Relaxed structures: NaTl3Br4

A uniaxial stress strained NaTl3Br4 along [010]. Positive strain is tensile. The atoms and the rest of the lattice relaxed, so that the only stress is the imposed one.

NaTl3Br4 (Cmmm), +1% uniaxial strain along [010], relaxed in r2SCAN:
{"group": "Cmmm", "cell": {"a": 9.305, "b": 13.18, "c": 4.57}, "sites": [["Br", "4h", 0.2288, 0, 0.5], ["Br", "4i", 0, 0.2369, 0], ["Na", "2a", 0, 0, 0], ["Tl", "2b", 0, 0.5, 0], ["Tl", "4f", 0.25, 0.25, 0.5]]}

NaTl3Br4 (Cmmm), +1% uniaxial strain along [010], relaxed in PBEsol:
{"group": "Cmmm", "cell": {"a": 9.137, "b": 12.981, "c": 4.515}, "sites": [["Br", "4h", 0.2311, 0, 0.5], ["Br", "4i", 0, 0.2393, 0], ["Na", "2a", 0, 0, 0], ["Tl", "2b", 0, 0.5, 0], ["Tl", "4f", 0.25, 0.25, 0.5]]}

NaTl3Br4 (Cmmm), +2% uniaxial strain along [010], relaxed in r2SCAN:
{"group": "Cmmm", "cell": {"a": 9.293, "b": 13.311, "c": 4.564}, "sites": [["Br", "4h", 0.2287, 0, 0.5], ["Br", "4i", 0, 0.2373, 0], ["Na", "2a", 0, 0, 0], ["Tl", "2b", 0, 0.5, 0], ["Tl", "4f", 0.25, 0.25, 0.5]]}

NaTl3Br4 (Cmmm), +2% uniaxial strain along [010], relaxed in PBEsol:
{"group": "Cmmm", "cell": {"a": 9.127, "b": 13.11, "c": 4.508}, "sites": [["Br", "4h", 0.2309, 0, 0.5], ["Br", "4i", 0, 0.24, 0], ["Na", "2a", 0, 0, 0], ["Tl", "2b", 0, 0.5, 0], ["Tl", "4f", 0.25, 0.25, 0.5]]}

NaTl3Br4 (Cmmm), +3% uniaxial strain along [010], relaxed in r2SCAN:
{"group": "Cmmm", "cell": {"a": 9.281, "b": 13.441, "c": 4.557}, "sites": [["Br", "4h", 0.2286, 0, 0.5], ["Br", "4i", 0, 0.2378, 0], ["Na", "2a", 0, 0, 0], ["Tl", "2b", 0, 0.5, 0], ["Tl", "4f", 0.25, 0.25, 0.5]]}

NaTl3Br4 (Cmmm), +3% uniaxial strain along [010], relaxed in PBEsol:
{"group": "Cmmm", "cell": {"a": 9.117, "b": 13.238, "c": 4.502}, "sites": [["Br", "4h", 0.2306, 0, 0.5], ["Br", "4i", 0, 0.2407, 0], ["Na", "2a", 0, 0, 0], ["Tl", "2b", 0, 0.5, 0], ["Tl", "4f", 0.25, 0.25, 0.5]]}

NaTl3Br4 (Cmmm), +3% uniaxial strain along [010], other dimensions held, relaxed in r2SCAN:
{"group": "Cmmm", "cell": {"a": 9.318, "b": 13.441, "c": 4.576}, "sites": [["Br", "4h", 0.229, 0, 0.5], ["Br", "4i", 0, 0.2379, 0], ["Na", "2a", 0, 0, 0], ["Tl", "2b", 0, 0.5, 0], ["Tl", "4f", 0.25, 0.25, 0.5]]}

NaTl3Br4 (Cmmm), +3% uniaxial strain along [010], other dimensions held, relaxed in PBEsol:
{"group": "Cmmm", "cell": {"a": 9.148, "b": 13.238, "c": 4.521}, "sites": [["Br", "4h", 0.231, 0, 0.5], ["Br", "4i", 0, 0.2408, 0], ["Na", "2a", 0, 0, 0], ["Tl", "2b", 0, 0.5, 0], ["Tl", "4f", 0.25, 0.25, 0.5]]}
